Relaxed structures: Cd2SnO4

In Cd2SnO4, every Sn atom was replaced by Si, Ge or Hf. Each began in the structure of Cd2SnO4, and the atoms and the lattice relaxed within its symmetry.

Cd2SnO4 (C2/m), relaxed in LDA (VASP):
{"group": "C2/m", "cell": {"a": 10.85, "b": 3.252, "c": 5.692, "beta": 115.32}, "sites": [["Cd", "4i", 0.179, 0.5, 0.6641], ["O", "4i", 0.1209, 0, 0.385], ["O", "4i", 0.1209, 0.5, 0.9766], ["Sn", "2a", 0, 0, 0]]}

Cd2SnO4 (C2/m), relaxed in r2SCANh (our DFT code):
{"group": "C2/m", "cell": {"a": 11.04, "b": 3.256, "c": 5.707, "beta": 115.52}, "sites": [["Cd", "4i", 0.1804, 0.5, 0.6644], ["O", "4i", 0.1169, 0.5, 0.9704], ["O", "4i", 0.121, 0, 0.382], ["Sn", "2a", 0, 0, 0]]}

Cd2SiO4 (C2/m), unstable to distortion according to a learned potential, relaxed in HSE06 (our DFT code):
{"group": "C2/m", "cell": {"a": 10.459, "b": 2.95, "c": 5.589, "beta": 118.03}, "sites": [["Cd", "4i", 0.1761, 0.5, 0.6703], ["O", "4i", 0.1023, 0, 0.344], ["O", "4i", 0.1129, 0.5, 0.9855], ["Si", "2a", 0, 0, 0]]}

Cd2SiO4 (C2/m), unstable to distortion according to a learned potential, relaxed in PBEsol (our DFT code):
{"group": "C2/m", "cell": {"a": 10.357, "b": 2.942, "c": 5.622, "beta": 117.68}, "sites": [["Cd", "4i", 0.1736, 0.5, 0.6682], ["O", "4i", 0.1029, 0, 0.3436], ["O", "4i", 0.1143, 0.5, 0.9863], ["Si", "2a", 0, 0, 0]]}

Cd2SiO4 (C2/m), unstable to distortion according to a learned potential, relaxed in LDA (VASP):
{"group": "C2/m", "cell": {"a": 10.208, "b": 2.917, "c": 5.61, "beta": 117.66}, "sites": [["Cd", "4i", 0.1725, 0.5, 0.6684], ["O", "4i", 0.1005, 0, 0.3437], ["O", "4i", 0.1166, 0.5, 0.9913], ["Si", "2a", 0, 0, 0]]}

Cd2SiO4 (C2/m), unstable to distortion according to a learned potential, relaxed in r2SCANh (our DFT code):
{"group": "C2/m", "cell": {"a": 10.3, "b": 2.931, "c": 5.618, "beta": 118.14}, "sites": [["Cd", "4i", 0.174, 0.5, 0.6706], ["O", "4i", 0.0965, 0, 0.3436], ["O", "4i", 0.1176, 0.5, 0.9964], ["Si", "2a", 0, 0, 0]]}

Cd2GeO4 (C2/m), relaxed in PBEsol (our DFT code):
{"group": "C2/m", "cell": {"a": 10.575, "b": 3.079, "c": 5.668, "beta": 117.13}, "sites": [["Cd", "4i", 0.176, 0.5, 0.6679], ["Ge", "2a", 0, 0, 0], ["O", "4i", 0.1105, 0, 0.3607], ["O", "4i", 0.1181, 0.5, 0.9838]]}

Cd2GeO4 (C2/m), relaxed in LDA (VASP):
{"group": "C2/m", "cell": {"a": 10.401, "b": 3.057, "c": 5.667, "beta": 117.01}, "sites": [["Cd", "4i", 0.1747, 0.5, 0.6681], ["Ge", "2a", 0, 0, 0], ["O", "4i", 0.1084, 0, 0.3624], ["O", "4i", 0.1213, 0.5, 0.9898]]}

Cd2GeO4 (C2/m), relaxed in r2SCANh (our DFT code):
{"group": "C2/m", "cell": {"a": 10.531, "b": 3.055, "c": 5.667, "beta": 117.69}, "sites": [["Cd", "4i", 0.1769, 0.5, 0.6707], ["Ge", "2a", 0, 0, 0], ["O", "4i", 0.1053, 0, 0.36], ["O", "4i", 0.1201, 0.5, 0.9912]]}

Cd2HfO4 (C2/m), relaxed in LDA (VASP):
{"group": "C2/m", "cell": {"a": 10.866, "b": 3.231, "c": 5.695, "beta": 115.4}, "sites": [["Cd", "4i", 0.1827, 0.5, 0.6699], ["Hf", "2a", 0, 0, 0], ["O", "4i", 0.1178, 0, 0.3885], ["O", "4i", 0.118, 0.5, 0.9754]]}

Cd2HfO4 (C2/m), relaxed in r2SCANh (our DFT code):
{"group": "C2/m", "cell": {"a": 11.129, "b": 3.274, "c": 5.713, "beta": 114.9}, "sites": [["Cd", "4i", 0.1826, 0.5, 0.6654], ["Hf", "2a", 0, 0, 0], ["O", "4i", 0.1135, 0.5, 0.9642], ["O", "4i", 0.1214, 0, 0.3865]]}

Cd2GeO4 (C2/m), held on the lattice of Cd2SnO4, relaxed in HSE06 (our DFT code):
{"group": "C2/m", "cell": {"a": 11.263, "b": 3.284, "c": 5.685, "beta": 114.47}, "sites": [["Cd", "4i", 0.1576, 0.5, 0.6151], ["Ge", "2a", 0, 0, 0], ["O", "4i", 0.0801, 0.5, 0.8999], ["O", "4i", 0.1332, 0, 0.3291]]}

Cd2GeO4 (C2/m), held on the lattice of Cd2SnO4, relaxed in PBEsol (our DFT code):
{"group": "C2/m", "cell": {"a": 11.035, "b": 3.282, "c": 5.708, "beta": 115.0}, "sites": [["Cd", "4i", 0.1645, 0.5, 0.6357], ["Ge", "2a", 0, 0, 0], ["O", "4i", 0.0948, 0.5, 0.9315], ["O", "4i", 0.1272, 0, 0.3441]]}

Cd2GeO4 (C2/m), held on the lattice of Cd2SnO4, relaxed in r2SCAN (our DFT code):
{"group": "C2/m", "cell": {"a": 11.052, "b": 3.268, "c": 5.73, "beta": 115.48}, "sites": [["Cd", "4i", 0.1689, 0.5, 0.6443], ["Ge", "2a", 0, 0, 0], ["O", "4i", 0.098, 0.5, 0.9398], ["O", "4i", 0.1235, 0, 0.3452]]}

Cd2GeO4 (C2/m), held on the lattice of Cd2SnO4, relaxed in LDA (VASP):
{"group": "C2/m", "cell": {"a": 10.851, "b": 3.252, "c": 5.692, "beta": 115.32}, "sites": [["Cd", "4i", 0.1679, 0.5, 0.6447], ["Ge", "2a", 0, 0, 0], ["O", "4i", 0.1012, 0.5, 0.9459], ["O", "4i", 0.1239, 0, 0.3511]]}

Cd2GeO4 (C2/m), held on the lattice of Cd2SnO4, relaxed in r2SCANh (our DFT code):
{"group": "C2/m", "cell": {"a": 11.041, "b": 3.256, "c": 5.707, "beta": 115.52}, "sites": [["Cd", "4i", 0.1688, 0.5, 0.6435], ["Ge", "2a", 0, 0, 0], ["O", "4i", 0.0966, 0.5, 0.9371], ["O", "4i", 0.1238, 0, 0.3444]]}
